Relaxed structures: ThSi

One point defect at a time was put into ThSi: Th vacancy; Si vacancy. The perfect cell has 32 atoms. Its lattice was held, and the atoms relaxed.

A neutral Th vacancy in ThSi (P63/mmc), 32-atom cell, relaxed in r2SCAN:
{"group": "P-6m2", "cell": {"a": 10.182, "c": 12.071}, "sites": [["Si", "1e", "2/3", "1/3", 0], ["Si", "1f", "2/3", "1/3", 0.5], ["Si", "2g", 0, 0, 0.2377], ["Si", "3j", 0.1679, 0.3358, 0], ["Si", "3k", 0.1701, 0.3403, 0.5], ["Si", "6n", 0.0002, 0.5001, 0.2488], ["Th", "1a", 0, 0, 0], ["Th", "2i", "2/3", "1/3", 0.2491], ["Th", "3j", 0.0014, 0.5007, 0], ["Th", "3k", 0.5, 0.0001, 0.5], ["Th", "6n", 0.1651, 0.3301, 0.2527]]}

A neutral Th vacancy in ThSi (P63/mmc), 32-atom cell, relaxed in PBEsol:
{"group": "P-6m2", "cell": {"a": 10.056, "c": 11.891}, "sites": [["Si", "1e", "2/3", "1/3", 0], ["Si", "1f", "2/3", "1/3", 0.5], ["Si", "2g", 0, 0, 0.2417], ["Si", "3j", 0.1679, 0.3357, 0], ["Si", "3k", 0.164, 0.3281, 0.5], ["Si", "6n", 0.0005, 0.5003, 0.2492], ["Th", "1a", 0, 0, 0], ["Th", "2i", "2/3", "1/3", 0.25], ["Th", "3j", 0.0011, 0.5006, 0], ["Th", "3k", 0.0051, 0.5026, 0.5], ["Th", "6n", 0.1656, 0.3312, 0.2514]]}

A neutral Si vacancy in ThSi (P63/mmc), 32-atom cell, relaxed in r2SCAN:
{"group": "P-6m2", "cell": {"a": 10.182, "c": 12.071}, "sites": [["Si", "1b", 0, 0, 0.5], ["Si", "2i", "2/3", "1/3", 0.2495], ["Si", "3j", 0.0067, 0.5034, 0], ["Si", "3k", 0.0008, 0.5004, 0.5], ["Si", "6n", 0.165, 0.33, 0.2479], ["Th", "1e", "2/3", "1/3", 0], ["Th", "1f", "2/3", "1/3", 0.5], ["Th", "2g", 0, 0, 0.2533], ["Th", "3j", 0.1617, 0.3234, 0], ["Th", "3k", 0.1671, 0.3343, 0.5], ["Th", "6n", 0.0003, 0.5001, 0.2494]]}

A neutral Si vacancy in ThSi (P63/mmc), 32-atom cell, relaxed in PBEsol:
{"group": "P-6m2", "cell": {"a": 10.056, "c": 11.891}, "sites": [["Si", "1b", 0, 0, 0.5], ["Si", "2i", "2/3", "1/3", 0.2501], ["Si", "3j", 0.0086, 0.5043, 0], ["Si", "3k", 0.0008, 0.5004, 0.5], ["Si", "6n", 0.1654, 0.3308, 0.2485], ["Th", "1e", "2/3", "1/3", 0], ["Th", "1f", "2/3", "1/3", 0.5], ["Th", "2g", 0, 0, 0.2506], ["Th", "3j", 0.1579, 0.3159, 0], ["Th", "3k", 0.1666, 0.3332, 0.5], ["Th", "6n", 0.0005, 0.5002, 0.249]]}
